InGa3PSb3 (Cm)

This crystal was modelled from In4PSb3 (Cm; itself made from InSb by substitution) by replacing 75% of the In by Ga in an ordered pattern.

How was it computed?
Structure relaxed by PBEsol in the program VASP. Relaxed separately: the machine-learned potential MACE-MPA-0.

Computing times, on virtual CPUs of a shared server
Method | k-points | One run
PBEsol (VASP) | 10×10×5 | 2.4 min on 8 CPUs
MACE-MPA-0 | n/a | under 1 s on 1 CPU
One run is the wall time to compute the 8-atom cell from scratch, at fixed geometry with those k-points, plus any analysis of its bands, orbitals and charges, which differs between methods.

The density of states is a broadened average over interpolated bands, and can be 20% or more from the value at the Fermi level itself. The formation energy's elemental references include orthorhombic P.

Where are the atoms?
data_InGa3PSb3
_symmetry_space_group_name_H-M 'Cm'
_symmetry_Int_Tables_number 8
_cell_length_a 14.254
_cell_length_b 4.266
_cell_length_c 7.405
_cell_angle_alpha 90
_cell_angle_beta 99.97
_cell_angle_gamma 90
loop_
_atom_site_label
_atom_site_fract_x
_atom_site_fract_y
_atom_site_fract_z
P1 0.5517 0 0.1834
Ga1 0.0042 0 0.0184
Ga2 0.2547 0 0.7503
Ga3 0.5063 0 0.4824
In1 0.7325 0 0.2467
Sb1 0.8161 0 0.9365
Sb2 0.0664 0 0.6884
Sb3 0.3181 0 0.444

What is known of its stability?
At 0 K, MACE-MPA-0 finds no imaginary vibration in a supercell of 64 atoms. Its PBEsol energy of mixing from In4PSb3 and Ga4PSb3 in the Cm structure is +27 meV/atom.

What does the calculation predict?
Property | Method and value
Formation energy (eV/atom) | PBEsol gives −0.107, MACE-MPA-0 gives −0.155
Volume per atom (Å³) | PBEsol gives 27.72, MACE-MPA-0 gives 28.98
Bulk modulus (GPa) | MACE-MPA-0 gives 48
Density of states within 0.4 eV of E_F (states/eV per atom) | PBEsol gives 0.07

It has no band gap in PBEsol.